Crystal record: Cu3AlGa2S6 (C2/m)

This crystal was derived from CuGaO2 (R-3m) by replacing O by S, then replacing 33.3% of the Ga by Al in an ordered pattern.

How was it computed?
Structure relaxed by HSE06 in our DFT code. Relaxed separately: r2SCAN (our DFT code) and LDA+U (VASP; U = 4 eV on Cu d).

Computing times, on virtual CPUs of a shared AMD EPYC server
Method | k-points | One run
HSE06 (our DFT code) | 5×5×4 | 77 s on 4 CPUs
r2SCAN (our DFT code) | 5×5×4 | 1.7 min on 1 CPU
LDA+U (VASP) | 5×5×4 | not given
r2SCAN+rVV10 (VASP) | 5×5×4 | not given
RS-DDH (VASP) | 3×3×2 | not given
One run is the wall time to compute the 12-atom cell from scratch, at fixed geometry with those k-points, plus any analysis of its bands, orbitals and charges, which differs between methods. One run of RS-DDH (VASP) leaves out the run for its permittivity.

The formation energy's elemental references include the S8 molecule.

Where are the atoms?
data_Cu3AlGa2S6
_symmetry_space_group_name_H-M 'C2/m'
_symmetry_Int_Tables_number 12
_cell_length_a 6.216
_cell_length_b 10.768
_cell_length_c 7.184
_cell_angle_alpha 90
_cell_angle_beta 106.82
_cell_angle_gamma 90
loop_
_atom_site_label
_atom_site_fract_x
_atom_site_fract_y
_atom_site_fract_z
S1 0.1017 0.3357 0.3126
S2 0.1085 0 0.3124
Cu1 0 0 0
Cu2 0 0.3365 0
Al1 0 0.5 0.5
Ga1 0 0.1665 0.5

Al has 6 S at 2.42 Å; Ga has 6 S at 2.45 Å.

What does the calculation predict?
Band gap (eV): HSE06 gives 1.83, r2SCAN gives 1.04, LDA+U gives 0.78
Formation energy (eV/atom): HSE06 gives −0.640, r2SCAN gives −0.616
Volume per atom (Å³): HSE06 gives 19.18, r2SCAN gives 19.00, LDA+U gives 18.24

In HSE06 the gap is indirect.

What is known of its stability?
At 0 K, HSE06 finds no imaginary vibration at the zone centre, though local-orbital LDA in the program CP2K finds a vibration that is very soft or unstable.